Monoclinic MgCd3Zn4O8 from first principles

The starting structure is that of MgZn7O8 (P3m1), with 3/7 of the Zn replaced by Cd in one ordered arrangement.

Method
The geometry is from PBEsol (420 eV cutoff) under symmetry constraints. Values from the machine-learned potential MACE-MPA-0 follow a separate relaxation.

Computing times, on virtual CPUs of a shared Intel Xeon (Granite Rapids) server
Method | k-points | One run
PBEsol | 5×5×5 | 87 s on 4 CPUs
r2SCAN+D3(BJ)-ATM | 5×5×5 | 4.9 min on 1 CPU
HSEsol | 3×3×3 | 6.1 min on 2 CPUs
MACE-MPA-0 | n/a | under 1 s on 1 CPU
One run is the wall time to compute the 16-atom cell from scratch, at fixed geometry with those k-points, plus any analysis of its bands, orbitals and charges, which differs between methods.

Structure
The crystal is monoclinic (Cm). Its primitive cell in extended XYZ format, in Å:
16
Lattice="-5.9232 -3.3526 0.0236 -5.9232 3.3526 0.0236 0.0218 0 -5.3287" pbc="T T T"
O -0.164 0 -0.711
O -8.074 0 -3.348
O -6.063 0 -0.478
O -8.721 1.69 -0.676
O -8.721 -1.69 -0.676
O -4.848 1.79 -3.124
O -1.971 0 -3.328
O -4.848 -1.79 -3.124
Mg -0.045 0 -2.668
Zn -2.93 1.655 -2.684
Zn -1.967 0 0.003
Zn -2.93 -1.655 -2.684
Zn -7.938 0 0.006
Cd -4.851 1.716 0
Cd -5.997 0 -2.683
Cd -4.851 -1.716 0

Mg has 4 O at 1.96 to 2.04 Å; Zn has 4 O at 1.94 to 2.02 Å; Cd has 4 O at 2.16 to 2.21 Å.

Properties
Method | Formation energy (eV/atom) | Bulk modulus (GPa)
PBEsol | −1.427 | n/a
MACE-MPA-0 | −1.541 | 106

Stability
At 0 K, MACE-MPA-0 finds no imaginary vibration in a supercell of 32 atoms.